Relaxed structures from a DFT study of Mo on B's site in BAs (F-43m)

They can include metastable forms and reference structures, such as a clean host or a free molecule. Learned potentials proposed many of the starting structures, and made any amorphous part.

A periodic cell (As27B26Mo, charge +3), relaxed in r2SCAN:
54
Lattice="-7.1767 0 7.1767 0 7.1767 7.1767 -7.1767 7.1767 0" pbc="T T T"
B -4.804 4.805 0.028
Mo -0.501 0.519 0.57
B -4.767 2.388 2.39
B -7.125 4.704 2.432
B -2.386 4.762 2.392
B -4.697 7.115 2.439
As -3.581 3.579 3.574
As -5.971 5.97 3.584
As -8.337 8.343 3.591
B -7.129 2.428 4.717
B -2.384 2.385 4.743
B -2.43 7.119 4.717
B -4.812 0.032 4.807
B -9.556 4.783 4.782
B -4.776 4.772 4.767
B -0.026 4.812 4.807
B -7.152 7.153 4.785
B -4.78 9.556 4.786
As -5.975 3.595 5.963
As -8.361 5.973 5.969
As -3.599 5.972 5.962
As -10.725 8.355 5.953
As -5.973 8.362 5.969
As -8.353 10.727 5.952
B -4.698 2.446 7.088
B -2.442 4.703 7.087
B -7.158 4.783 7.16
B -9.547 7.168 7.169
B -4.785 7.158 7.16
B -7.168 9.547 7.169
B -2.391 9.561 7.182
As -3.606 8.357 8.348
As -8.352 3.601 8.35
As -10.73 5.962 8.351
As -5.976 5.977 8.359
As -8.361 8.362 8.359
As -5.965 10.734 8.352
As -10.756 10.761 8.382
As -12.817 8.515 8.505
As -8.512 12.835 8.491
B -2.383 7.176 9.547
B -4.786 4.79 9.559
B -7.169 7.169 9.553
B -14.338 9.559 9.552
B -9.548 9.552 9.559
As -8.358 5.968 10.736
As -5.97 8.362 10.736
As -10.748 8.376 10.766
As -13.128 10.797 10.789
As -8.372 10.754 10.764
As -10.791 13.137 10.786
As -8.475 8.466 12.887
As -10.781 10.785 13.131
As -13.255 13.264 13.245

A periodic cell (As27B26Mo, charge +3, atomic moments summing to 1.5 μB), relaxed in r2SCAN:
54
Lattice="-7.1767 0 7.1767 0 7.1767 7.1767 -7.1767 7.1767 0" pbc="T T T"
B -2.408 0.027 2.417
B -4.776 2.404 2.396
B -7.154 4.771 2.417
As -3.583 3.596 3.59
As -5.977 5.997 3.593
As -8.357 8.38 3.593
B -7.134 2.429 4.798
B -2.403 2.383 4.757
B -9.555 4.798 4.796
B -4.797 4.778 4.754
B -11.924 7.222 4.794
B -7.167 7.189 4.784
As -5.96 3.616 5.996
As -8.361 5.995 5.996
As -3.721 5.962 6.012
Mo -1.122 6.054 6.032
As -10.742 8.394 5.995
As -5.974 8.38 5.994
As -8.394 10.634 6.008
B -9.566 2.425 7.203
B -4.763 2.416 7.163
B -11.929 4.785 7.2
B -7.164 4.805 7.178
B -9.551 7.192 7.178
B -4.79 7.215 7.208
B -7.143 9.566 7.206
B -9.625 11.914 7.193
As -8.356 3.606 8.386
As -10.754 5.998 8.382
As -5.97 5.994 8.385
As -13.139 8.406 8.373
As -8.362 8.383 8.385
As -3.578 8.389 8.389
As -5.967 10.777 8.389
As -10.778 10.751 8.453
As -8.384 13.15 8.514
B -9.584 4.775 9.534
B -7.13 7.224 9.547
B -7.169 2.407 9.568
B -4.781 4.824 9.594
B -11.956 7.183 9.561
B -9.532 9.572 9.595
As -8.361 5.989 10.608
As -10.772 8.409 10.777
As -5.964 8.391 10.792
As -13.121 10.758 10.777
As -8.362 10.774 10.804
As -10.757 13.168 10.802
B -7.161 4.792 11.907
B -9.563 7.182 11.913
B -11.945 9.585 11.989
As -10.745 10.782 13.179
As -8.257 8.512 13.287
As -13.016 13.256 13.265

A periodic cell (As27B26Mo, charge +1, atomic moments summing to 1.8 μB), relaxed in r2SCAN:
54
Lattice="-7.1767 0 7.1767 0 7.1767 7.1767 -7.1767 7.1767 0" pbc="T T T"
Mo -7.177 7.179 0.183
B -2.438 0.024 2.43
B -4.783 2.396 2.387
B -0.016 2.443 2.431
B -7.159 4.735 2.431
B -4.737 7.155 2.43
As -3.587 3.589 3.579
As -5.985 5.984 3.587
As -8.367 8.371 3.587
B -4.764 0.019 4.755
B -7.165 2.409 4.757
B -2.39 2.394 4.779
B -9.567 4.785 4.787
B -4.785 4.785 4.779
B -7.176 7.178 4.785
B -2.411 7.161 4.755
B -4.785 9.57 4.788
As -5.988 3.597 5.968
As -8.372 5.982 5.975
As -3.598 5.987 5.968
As -10.754 8.368 5.967
As -5.98 8.373 5.976
As -8.364 10.758 5.968
B -4.747 2.43 7.134
B -2.427 4.749 7.134
B -7.175 4.788 7.174
B -9.566 7.178 7.175
B -4.786 7.178 7.175
B -7.177 9.567 7.175
As -8.374 3.595 8.358
As -10.758 5.977 8.358
As -5.982 5.984 8.365
As -8.37 8.371 8.365
As -3.593 8.379 8.358
As -10.764 10.766 8.368
As -5.978 10.761 8.358
As -12.942 8.586 8.562
As -8.586 12.946 8.562
B -9.569 4.783 9.563
B -4.792 4.793 9.569
B -7.176 7.177 9.565
B -9.561 9.562 9.569
As -8.374 5.978 10.749
As -5.978 8.377 10.748
As -10.751 8.369 10.774
As -13.162 10.781 10.775
As -8.366 10.751 10.774
As -10.778 13.163 10.774
B -7.187 4.77 11.934
As -8.478 8.472 13.016
As -13.051 13.061 13.016
As -10.765 10.766 13.152
B -9.592 9.594 14.343
B -11.936 11.939 14.343

A periodic cell (As27B26Mo, charge -1), relaxed in r2SCAN:
54
Lattice="-7.1767 0 7.1767 0 7.1767 7.1767 -7.1767 7.1767 0" pbc="T T T"
B -4.781 2.396 2.403
B -7.164 4.765 2.436
B -9.587 7.192 2.436
B -4.75 7.176 2.435
B -7.174 9.607 2.435
As -3.581 3.596 3.596
As -5.976 5.992 3.594
As -8.361 8.38 3.594
B -7.178 2.433 4.769
B -9.559 4.794 4.791
B -4.78 4.797 4.803
B -11.925 7.179 4.771
B -7.169 7.185 4.795
B -9.557 9.573 4.803
As -5.979 3.592 5.987
As -8.365 5.99 5.987
As -3.575 5.995 5.987
As -10.762 8.376 5.988
As -5.971 8.382 5.986
As -8.357 10.778 5.986
B -9.599 2.442 7.172
B -11.913 4.752 7.171
B -7.169 4.791 7.189
Mo -14.346 7.184 7.188
B -9.565 7.184 7.19
B -4.772 7.187 7.189
B -11.933 9.6 7.183
B -7.167 9.58 7.189
B -9.58 11.948 7.183
As -8.365 3.592 8.373
As -10.763 5.987 8.372
As -5.973 5.991 8.379
As -8.364 8.38 8.378
As -3.574 8.384 8.373
As -10.757 10.774 8.358
As -5.972 10.78 8.373
As -13.029 8.504 8.514
As -8.486 13.044 8.515
B -9.557 4.796 9.58
B -7.169 7.186 9.585
B -9.561 9.577 9.577
B -11.952 11.97 9.577
As -8.361 5.99 10.779
As -10.753 8.369 10.768
As -5.976 8.38 10.78
As -13.159 10.777 10.766
As -8.354 10.77 10.767
As -10.761 13.178 10.77
B -9.589 7.192 11.946
B -14.335 11.937 11.944
B -11.953 9.577 11.967
As -8.5 8.52 13.036
As -13.014 13.027 13.037
As -10.757 10.774 13.16

A periodic cell (As27B26Mo, charge +2, atomic moments summing to 0.9 μB), relaxed in r2SCAN:
54
Lattice="-7.1767 0 7.1767 0 7.1767 7.1767 -7.1767 7.1767 0" pbc="T T T"
B -4.839 4.843 0.013
Mo -0.425 0.449 0.568
B -4.763 2.382 2.383
B -7.129 4.685 2.455
B -4.679 7.124 2.463
As -3.575 3.578 3.569
As -5.969 5.97 3.59
As -8.348 8.348 3.583
B -7.138 2.408 4.736
B -2.407 7.134 4.738
B -4.82 0.022 4.814
B -2.382 2.387 4.754
B -9.574 4.796 4.785
B -4.769 4.77 4.772
B -0.016 4.82 4.811
B -7.158 7.161 4.784
B -4.794 9.576 4.785
As -5.975 3.593 5.966
As -8.367 5.979 5.97
As -3.592 5.976 5.967
As -10.735 8.359 5.955
As -5.976 8.368 5.97
As -8.353 10.74 5.955
B -4.698 2.452 7.107
B -2.441 4.706 7.107
B -7.16 4.788 7.16
B -9.553 7.173 7.174
B -4.783 7.164 7.161
B -7.169 9.556 7.174
As -8.368 3.594 8.324
As -3.59 8.371 8.326
As -10.739 5.964 8.357
As -5.977 5.98 8.361
As -8.361 8.364 8.364
As -5.963 10.745 8.359
As -10.756 10.765 8.388
As -12.786 8.513 8.53
As -8.513 12.807 8.528
B -7.167 2.384 9.54
B -2.391 7.167 9.546
B -9.554 4.765 9.561
B -4.791 4.794 9.567
B -7.168 7.172 9.561
B -9.547 9.553 9.572
As -8.362 5.97 10.745
As -5.967 8.368 10.744
As -10.739 8.378 10.791
As -8.372 10.746 10.788
As -13.152 10.79 10.775
As -10.795 13.157 10.784
As -8.506 8.507 12.933
As -10.829 10.832 13.141
As -13.264 13.275 13.255
B -9.623 9.626 14.291

A periodic cell (As27B26Mo, charge +1, atomic moments summing to 1.4 μB), relaxed in r2SCAN:
54
Lattice="-7.1767 0 7.1767 0 7.1767 7.1767 -7.1767 7.1767 0" pbc="T T T"
B -0.047 2.395 2.422
B -2.428 4.778 2.409
B -4.814 7.159 2.421
As -3.622 3.583 3.593
As -6.024 5.968 3.597
As -8.408 8.357 3.596
B -2.403 2.4 4.77
B -4.802 4.801 4.775
B -0.049 4.756 4.8
B -7.214 7.165 4.802
B -2.453 7.153 4.792
B -4.821 9.564 4.802
As -6.015 3.717 5.99
As -8.412 5.971 5.993
As -3.627 5.969 5.992
As -10.66 8.368 5.995
As -6.015 8.363 5.988
As -8.413 10.748 5.99
Mo -6.075 1.136 6.055
B -4.77 2.433 7.188
B -7.238 4.795 7.216
B -2.42 4.782 7.177
B -9.585 7.143 7.222
B -4.824 7.169 7.191
B -7.21 9.556 7.189
B -2.446 9.572 7.198
B -4.814 11.933 7.199
As -8.414 3.577 8.386
As -10.809 5.966 8.386
As -6.02 5.97 8.382
As -8.408 8.365 8.383
As -3.619 8.36 8.38
As -10.788 10.774 8.421
As -6.02 10.751 8.387
As -8.4 13.151 8.385
As -13.233 8.327 8.496
B -4.842 4.776 9.592
B -7.237 7.144 9.563
B -2.424 7.169 9.577
B -9.61 9.54 9.588
B -4.797 9.575 9.556
B -7.214 11.952 9.578
As -6.025 8.366 10.636
As -8.412 5.967 10.786
As -10.808 8.359 10.785
As -13.203 10.752 10.787
As -8.429 10.769 10.76
As -10.79 13.131 10.767
B -4.8 7.161 11.917
B -7.243 9.579 11.914
B -9.611 11.946 11.989
As -8.53 8.32 13.211
As -10.807 10.753 13.178
As -13.246 13.037 13.225

A periodic cell (As64B63Mo, charge +1, atomic moments summing to 1.7 μB), relaxed in r2SCAN:
128
Lattice="-9.5689 0 9.5689 0 9.5689 9.5689 -9.5689 9.5689 0" pbc="T T T"
B -2.434 2.438 0.012
B -4.78 4.779 0.01
B -7.124 7.127 0.014
B -2.445 0.021 2.445
B -4.788 2.395 2.395
B -0.012 2.441 2.438
B -7.175 4.782 2.395
B -2.395 4.789 2.396
B -9.559 7.127 2.447
B -4.782 7.175 2.396
B -7.132 9.568 2.438
As -3.588 3.591 3.589
As -5.981 5.983 3.59
As -8.373 8.378 3.601
As -10.763 10.77 3.603
B -4.785 0.014 4.787
B -7.175 2.395 4.782
B -2.394 2.395 4.79
B -9.559 4.778 4.791
B -4.784 4.784 4.786
B -0.011 4.781 4.783
B -11.958 7.176 4.793
B -7.175 7.176 4.788
B -2.394 7.176 4.784
B -9.569 9.57 4.793
B -4.782 9.562 4.787
B -7.177 11.959 4.789
As -5.981 3.591 5.981
As -8.372 5.985 5.983
As -3.589 5.983 5.981
As -10.765 8.376 5.987
As -5.982 8.374 5.983
As -13.154 10.769 5.985
As -8.372 10.768 5.985
As -10.766 13.157 5.984
B -7.125 0.021 7.126
B -9.56 2.437 7.137
B -0.013 7.126 7.124
B -2.434 9.568 7.136
B -4.781 2.394 7.176
B -11.96 4.79 7.179
B -7.175 4.788 7.176
B -2.394 4.783 7.176
B -14.345 7.175 7.18
B -9.567 7.178 7.179
B -4.787 7.176 7.176
B -11.96 9.571 7.18
B -7.177 9.568 7.179
B -9.57 11.96 7.179
B -4.788 11.96 7.178
B -7.176 14.347 7.178
As -8.373 3.604 8.372
As -10.765 5.987 8.374
As -5.984 5.986 8.371
As -13.152 8.376 8.374
As -8.373 8.376 8.374
As -3.601 8.378 8.372
As -15.536 10.77 8.376
As -10.764 10.767 8.375
As -5.984 10.768 8.373
As -13.153 13.156 8.371
As -8.372 13.155 8.373
As -10.763 15.539 8.375
B -7.133 2.441 9.557
B -9.569 4.792 9.57
B -4.788 4.78 9.557
B -2.446 7.126 9.556
B -11.96 7.178 9.572
B -7.178 7.178 9.569
B -14.347 9.569 9.57
B -9.569 9.569 9.57
B -4.792 9.569 9.57
B -11.96 11.959 9.569
B -7.178 11.96 9.572
B -9.569 14.346 9.57
Mo -9.563 19.063 9.585
As -10.767 3.604 10.767
As -13.156 5.985 10.766
As -8.373 5.987 10.766
As -15.537 8.378 10.768
As -10.765 8.376 10.766
As -5.985 8.376 10.766
As -13.154 10.767 10.766
As -8.374 10.767 10.765
As -3.602 10.771 10.764
As -15.526 13.183 10.77
As -10.765 13.155 10.766
As -5.983 13.158 10.767
As -13.189 15.519 10.768
As -8.376 15.539 10.765
As -17.793 10.934 10.914
As -10.962 17.761 10.957
B -7.178 4.79 11.962
B -9.571 7.178 11.962
B -4.792 7.176 11.961
B -11.96 9.568 11.962
B -7.178 9.57 11.961
B -14.349 11.959 11.963
B -9.568 11.96 11.962
B -11.96 14.348 11.963
As -10.767 5.986 13.156
As -13.155 8.375 13.156
As -8.373 8.375 13.154
As -15.525 10.767 13.182
As -10.765 10.767 13.155
As -5.984 10.77 13.155
As -17.939 13.183 13.181
As -13.158 13.158 13.158
As -8.372 13.157 13.155
As -15.549 15.55 13.156
As -10.764 15.519 13.191
As -13.188 17.939 13.189
B -7.177 7.175 14.345
B -9.569 9.569 14.348
B -11.961 11.96 14.351
B -14.353 14.353 14.354
As -10.767 8.378 15.538
As -13.179 10.769 15.529
As -8.376 10.771 15.538
As -15.549 13.158 15.548
As -10.769 13.179 15.53
As -17.939 15.52 15.518
As -13.156 15.551 15.55
As -15.52 17.937 15.521
As -17.75 17.761 17.748
As -10.902 10.916 17.808
As -13.177 13.18 17.939
As -15.518 15.52 17.942

A periodic cell (As64B63Mo, charge +1, atomic moments summing to 1.7 μB), relaxed in r2SCAN:
128
Lattice="-9.5689 0 9.5689 0 9.5689 9.5689 -9.5689 9.5689 0" pbc="T T T"
B -2.442 2.441 0.015
B -4.784 4.785 0.011
B -7.128 7.128 0.012
B -2.442 0.012 2.443
B -4.788 2.395 2.396
B -0.013 2.442 2.443
B -7.175 4.782 2.396
B -2.394 4.789 2.396
B -9.559 7.13 2.441
B -4.781 7.175 2.396
B -7.128 9.556 2.442
As -3.589 3.589 3.59
As -5.981 5.981 3.59
As -8.374 8.372 3.603
As -10.767 10.765 3.604
B -4.785 0.009 4.786
B -7.174 2.395 4.782
B -2.395 2.396 4.79
B -9.559 4.785 4.786
B -4.784 4.786 4.786
B -0.009 4.785 4.786
B -11.96 7.178 4.791
B -7.175 7.175 4.789
B -2.394 7.175 4.782
B -9.569 9.57 4.793
B -4.784 9.559 4.786
B -7.177 11.96 4.791
As -5.98 3.589 5.981
As -8.372 5.982 5.984
As -3.588 5.981 5.982
As -10.765 8.373 5.986
As -5.982 8.371 5.984
As -13.156 10.766 5.984
As -8.373 10.764 5.986
As -10.766 13.155 5.985
B -7.126 0.012 7.128
B -9.557 2.441 7.13
B -0.011 7.128 7.128
B -2.441 9.556 7.129
B -4.782 2.396 7.176
B -11.961 4.79 7.178
B -7.175 4.788 7.176
B -2.394 4.783 7.176
B -14.347 7.177 7.178
B -9.568 7.178 7.179
B -4.787 7.175 7.177
B -11.96 9.57 7.179
B -7.177 9.568 7.179
B -9.57 11.961 7.179
B -4.79 11.961 7.178
B -7.176 14.347 7.178
As -8.373 3.601 8.375
As -10.765 5.984 8.374
As -5.982 5.982 8.373
As -13.153 8.372 8.374
As -8.373 8.373 8.375
As -3.601 8.372 8.376
As -15.536 10.764 8.374
As -10.764 10.764 8.375
As -5.984 10.765 8.374
As -13.155 13.155 8.373
As -8.372 13.153 8.374
As -10.765 15.537 8.375
B -7.128 2.441 9.559
B -9.569 4.792 9.57
B -4.785 4.785 9.561
B -2.441 7.13 9.561
B -11.96 7.178 9.572
B -7.177 7.178 9.569
B -14.346 9.569 9.57
B -9.569 9.569 9.571
B -4.792 9.569 9.57
Mo -0.004 9.567 9.569
B -11.96 11.961 9.569
B -7.177 11.961 9.572
B -9.569 14.347 9.57
As -10.765 3.602 10.767
As -13.155 5.982 10.768
As -8.373 5.984 10.766
As -15.535 8.372 10.765
As -10.765 8.373 10.767
As -5.984 8.373 10.766
As -13.153 10.765 10.767
As -8.373 10.764 10.767
As -3.602 10.764 10.768
As -15.522 13.184 10.768
As -10.764 13.153 10.766
As -5.982 13.155 10.768
As -13.184 15.522 10.769
As -8.374 15.537 10.766
As -17.773 10.934 10.938
As -10.932 17.779 10.933
B -7.177 4.79 11.962
B -9.57 7.178 11.962
B -4.79 7.178 11.962
B -11.96 9.568 11.962
B -7.178 9.57 11.962
B -14.348 11.961 11.962
B -9.568 11.961 11.962
B -11.96 14.348 11.962
As -10.766 5.982 13.157
As -13.155 8.371 13.157
As -8.373 8.372 13.155
As -15.523 10.767 13.185
As -10.765 10.765 13.155
As -5.982 10.766 13.157
As -17.939 13.184 13.185
As -13.157 13.157 13.158
As -8.371 13.155 13.157
As -15.548 15.548 13.158
As -10.767 15.523 13.185
As -13.185 17.94 13.186
B -7.176 7.177 14.348
B -9.569 9.569 14.348
B -11.961 11.962 14.35
B -14.353 14.353 14.354
As -10.764 8.372 15.537
As -13.184 10.768 15.524
As -8.372 10.765 15.537
As -15.549 13.156 15.55
As -10.767 13.183 15.524
As -17.938 15.521 15.524
As -13.156 15.549 15.549
As -15.521 17.939 15.523
As -10.936 10.934 17.774
As -17.769 17.77 17.77
As -13.184 13.184 17.941
As -15.522 15.522 17.94

A periodic cell (As64B63Mo, charge -1), relaxed in r2SCAN:
128
Lattice="-9.5689 0 9.5689 0 9.5689 9.5689 -9.5689 9.5689 0" pbc="T T T"
As -3.587 3.587 3.585
As -5.982 5.982 3.585
As -8.376 8.376 3.584
As -10.762 10.762 3.585
B -4.784 4.785 4.783
B -11.962 7.175 4.789
B -7.181 7.182 4.781
B -9.569 9.569 4.782
B -11.957 11.957 4.783
B -7.176 11.962 4.786
As -5.981 3.587 5.981
As -8.371 5.98 5.977
As -3.587 5.982 5.981
As -10.763 8.373 5.98
As -5.979 8.371 5.978
As -13.158 10.765 5.978
As -8.373 10.763 5.98
As -10.765 13.158 5.979
B -11.961 4.788 7.176
B -7.18 4.784 7.179
B -14.348 7.176 7.175
B -9.567 7.176 7.175
B -4.783 7.181 7.18
B -11.961 9.57 7.176
B -7.175 9.568 7.175
B -14.353 11.958 7.179
B -9.569 11.961 7.175
B -4.786 11.961 7.175
B -7.176 14.349 7.175
B -11.958 14.353 7.179
As -8.375 3.587 8.375
As -10.763 5.982 8.373
As -5.978 5.979 8.371
As -13.156 8.374 8.373
As -8.372 8.372 8.371
As -3.585 8.375 8.375
As -15.551 10.762 8.374
As -10.765 10.765 8.372
As -5.98 10.763 8.373
As -13.158 13.158 8.372
As -8.374 13.156 8.374
As -10.764 15.551 8.373
Mo -9.567 0.002 9.564
B -9.569 4.785 9.568
B -11.962 7.176 9.569
B -7.176 7.176 9.568
B -14.355 9.569 9.568
B -9.569 9.569 9.569
B -4.783 9.569 9.568
B -16.699 12.007 9.574
B -11.962 11.962 9.569
B -7.175 11.962 9.569
B -14.352 14.354 9.572
B -9.569 14.356 9.568
B -12.006 16.7 9.575
As -10.761 3.586 10.759
As -13.159 5.979 10.766
As -8.374 5.981 10.763
As -15.553 8.376 10.76
As -10.766 8.373 10.765
As -5.98 8.374 10.763
As -13.157 10.763 10.763
As -8.372 10.766 10.765
As -3.585 10.761 10.761
As -15.527 13.181 10.76
As -10.763 13.158 10.763
As -5.979 13.158 10.765
As -13.18 15.527 10.761
As -8.375 15.552 10.761
As -17.807 10.904 10.898
As -10.906 17.805 10.904
B -11.957 4.783 11.956
B -7.176 4.787 11.961
B -14.355 7.182 11.955
B -9.57 7.176 11.961
B -4.79 7.175 11.961
B -16.703 9.578 12.002
B -11.962 9.569 11.962
B -7.176 9.569 11.961
B -19.131 12.007 12.006
B -14.351 11.962 11.961
B -9.569 11.962 11.961
B -4.783 11.957 11.956
B -11.962 14.35 11.962
B -7.181 14.355 11.956
B -9.577 16.7 12.004
B -12.009 19.131 12.009
As -10.766 5.979 13.157
As -13.159 8.371 13.157
As -8.375 8.374 13.156
As -15.528 10.76 13.177
As -10.763 10.763 13.157
As -5.979 10.765 13.158
As -17.946 13.181 13.18
As -13.156 13.154 13.156
As -8.371 13.159 13.157
As -15.551 15.548 13.156
As -10.762 15.528 13.178
As -13.182 17.942 13.181
B -7.177 7.175 14.348
B -11.957 7.181 14.353
B -14.354 9.573 14.351
B -9.569 9.569 14.355
B -11.961 11.962 14.351
B -7.18 11.958 14.353
B -19.135 14.354 14.353
B -14.353 14.352 14.352
B -9.572 14.355 14.351
B -14.353 19.134 14.352
As -13.178 10.759 15.526
As -15.549 13.155 15.55
As -10.76 13.181 15.525
As -17.944 15.526 15.526
As -13.157 15.548 15.55
As -15.525 17.943 15.524
As -10.762 8.375 15.551
As -8.375 10.762 15.551
B -12.003 9.578 16.702
B -9.576 12.008 16.698
B -19.13 16.699 16.7
B -16.697 19.132 16.696
As -10.898 10.904 17.806
As -17.801 17.804 17.799
As -13.181 13.182 17.944
As -15.526 15.526 17.942
B -12.008 12.007 19.129
B -14.354 14.355 19.134
B -16.701 16.7 19.128

A periodic cell (As64B63Mo, atomic moments summing to 0.9 μB), relaxed in r2SCAN:
128
Lattice="-9.5689 0 9.5689 0 9.5689 9.5689 -9.5689 9.5689 0" pbc="T T T"
B -2.435 2.435 0.011
B -4.785 4.784 0.005
B -7.134 7.133 0.01
B -4.786 2.392 2.394
B -7.179 4.785 2.393
B -9.572 7.131 2.449
B -4.785 7.178 2.392
B -12.006 9.57 2.448
B -7.133 9.572 2.446
B -9.568 12.006 2.446
As -3.587 3.588 3.589
As -5.982 5.982 3.588
As -8.374 8.374 3.603
As -10.764 10.764 3.601
B -4.783 0.001 4.785
B -7.177 2.393 4.782
B -9.568 4.785 4.786
B -4.785 4.786 4.785
B -0.001 4.783 4.784
B -11.963 7.174 4.796
B -7.177 7.177 4.79
B -9.569 9.569 4.794
B -4.785 9.567 4.786
B -11.961 11.962 4.789
B -7.175 11.963 4.794
As -5.981 3.589 5.981
As -8.373 5.979 5.983
As -3.587 5.982 5.982
As -10.766 8.373 5.987
As -5.98 8.372 5.984
As -13.158 10.765 5.982
As -8.373 10.765 5.987
As -10.765 13.158 5.982
B -4.783 2.392 7.177
B -11.961 4.787 7.178
B -7.178 4.786 7.179
B -14.351 7.177 7.177
B -9.568 7.177 7.18
B -4.785 7.178 7.179
B -11.962 9.571 7.179
B -7.176 9.569 7.18
B -9.57 11.962 7.179
B -4.786 11.96 7.179
B -7.178 14.35 7.177
B -11.96 14.353 7.178
As -8.378 3.592 8.373
As -10.764 5.981 8.375
As -5.98 5.98 8.374
As -13.157 8.373 8.374
As -8.371 8.372 8.375
As -3.591 8.378 8.372
As -15.547 10.762 8.37
As -10.766 10.766 8.375
As -5.981 10.764 8.376
As -13.157 13.158 8.373
As -8.374 13.156 8.375
As -10.759 15.547 8.37
B -7.136 2.433 9.562
B -9.569 4.786 9.571
B -4.785 4.784 9.569
B -2.433 7.136 9.561
B -11.962 7.177 9.57
B -7.175 7.177 9.57
Mo -19.132 9.571 9.57
B -14.354 9.569 9.569
B -9.569 9.569 9.57
B -4.784 9.57 9.572
B -11.963 11.963 9.57
B -7.176 11.962 9.57
B -9.569 14.354 9.57
As -10.76 3.592 10.768
As -13.157 5.981 10.767
As -8.372 5.981 10.765
As -15.547 8.377 10.768
As -10.766 8.372 10.765
As -5.98 8.373 10.766
As -13.158 10.764 10.764
As -8.372 10.765 10.766
As -3.591 10.762 10.77
As -15.53 13.177 10.762
As -10.765 13.157 10.765
As -5.981 13.157 10.768
As -13.178 15.528 10.762
As -8.378 15.547 10.77
As -17.794 10.914 10.914
As -10.921 17.787 10.923
B -11.96 4.786 11.961
B -7.176 4.787 11.962
B -9.57 7.176 11.961
B -4.787 7.176 11.963
B -11.963 9.569 11.96
B -7.175 9.57 11.961
B -14.352 11.96 11.962
B -9.569 11.962 11.961
B -11.962 14.35 11.963
As -10.765 5.98 13.157
As -13.158 8.372 13.157
As -8.372 8.373 13.154
As -15.527 10.764 13.186
As -10.765 10.764 13.154
As -5.979 10.764 13.159
As -17.941 13.18 13.185
As -13.158 13.155 13.156
As -8.373 13.158 13.158
As -15.549 15.548 13.156
As -10.767 15.525 13.187
As -13.18 17.94 13.187
B -7.175 7.175 14.346
B -9.569 9.569 14.347
B -11.962 11.961 14.348
B -11.961 7.177 14.351
B -14.354 14.352 14.354
As -10.764 8.374 15.539
As -13.18 10.764 15.524
As -8.374 10.764 15.539
As -10.765 13.18 15.524
As -17.941 15.524 15.521
As -15.524 17.942 15.521
As -15.548 13.157 15.554
As -13.159 15.546 15.554
B -9.566 7.131 16.691
B -12.005 9.572 16.695
B -7.131 9.569 16.691
B -9.571 12.006 16.695
As -10.915 10.916 17.797
As -17.783 17.784 17.783
As -13.178 13.178 17.946
As -15.527 15.526 17.944

A periodic cell (As27B26Mo, charge +1, net moment 2 μB), relaxed in HSE06:
54
Lattice="-7.1767 0 7.1767 0 7.1767 7.1767 -7.1767 7.1767 0" pbc="T T T"
Mo -7.177 7.179 0.183
B -2.438 0.024 2.43
B -4.783 2.396 2.387
B -0.016 2.443 2.431
B -7.159 4.735 2.431
B -4.737 7.155 2.43
As -3.587 3.589 3.579
As -5.985 5.984 3.587
As -8.367 8.371 3.587
B -4.764 0.019 4.755
B -7.165 2.409 4.757
B -2.39 2.394 4.779
B -9.567 4.785 4.787
B -4.785 4.785 4.779
B -7.176 7.178 4.785
B -2.411 7.161 4.755
B -4.785 9.57 4.788
As -5.988 3.597 5.968
As -8.372 5.982 5.975
As -3.598 5.987 5.968
As -10.754 8.368 5.967
As -5.98 8.373 5.976
As -8.364 10.758 5.968
B -4.747 2.43 7.134
B -2.427 4.749 7.134
B -7.175 4.788 7.174
B -9.566 7.178 7.175
B -4.786 7.178 7.175
B -7.177 9.567 7.175
As -8.374 3.595 8.358
As -10.758 5.977 8.358
As -5.982 5.984 8.365
As -8.37 8.371 8.365
As -3.593 8.379 8.358
As -10.764 10.766 8.368
As -5.978 10.761 8.358
As -12.942 8.586 8.562
As -8.586 12.946 8.562
B -9.569 4.783 9.563
B -4.792 4.793 9.569
B -7.176 7.177 9.565
B -9.561 9.562 9.569
As -8.374 5.978 10.749
As -5.978 8.377 10.748
As -10.751 8.369 10.774
As -13.162 10.781 10.775
As -8.366 10.751 10.774
As -10.778 13.163 10.774
B -7.187 4.77 11.934
As -8.478 8.472 13.016
As -13.051 13.061 13.016
As -10.765 10.766 13.152
B -9.592 9.594 14.343
B -11.936 11.939 14.343

A periodic cell (As27B26Mo, net moment 1 μB), relaxed in HSE06:
54
Lattice="-7.1767 0 7.1767 0 7.1767 7.1767 -7.1767 7.1767 0" pbc="T T T"
Mo -7.176 7.177 0.132
B -2.437 0.008 2.438
B -0.006 2.43 2.434
B -7.17 4.749 2.434
B -4.738 7.171 2.438
As -3.588 3.589 3.578
As -5.983 5.988 3.587
As -8.369 8.367 3.587
B -9.57 4.783 4.789
B -4.785 4.789 4.784
B -7.176 7.178 4.791
B -9.567 9.567 4.784
As -5.987 3.591 5.968
As -8.374 5.979 5.976
As -3.589 5.99 5.969
As -10.763 8.365 5.968
As -5.978 8.376 5.976
As -8.365 10.764 5.968
B -4.752 2.425 7.148
B -2.423 4.754 7.148
B -7.175 4.784 7.176
B -9.569 7.178 7.177
B -4.784 7.177 7.177
B -7.177 9.572 7.176
As -8.369 3.587 8.362
As -10.764 5.983 8.362
As -5.98 5.981 8.365
As -8.372 8.375 8.365
As -3.589 8.373 8.362
As -10.764 10.766 8.358
As -5.983 10.769 8.362
As -12.968 8.556 8.539
As -8.561 12.977 8.539
B -9.565 4.786 9.564
B -4.788 4.787 9.57
B -7.176 7.178 9.563
B -9.564 9.569 9.57
B -4.787 9.569 9.564
As -8.37 5.981 10.752
As -10.75 8.367 10.773
As -5.982 8.374 10.752
As -13.165 10.773 10.769
As -8.364 10.759 10.769
As -10.779 13.165 10.773
B -7.176 4.762 11.929
B -9.585 7.177 11.933
B -4.767 7.179 11.933
B -7.176 9.593 11.929
B -11.958 9.572 11.966
As -8.477 8.487 13.019
As -13.051 13.045 13.019
As -10.764 10.766 13.162
B -9.593 9.594 14.346
B -11.936 11.939 14.346
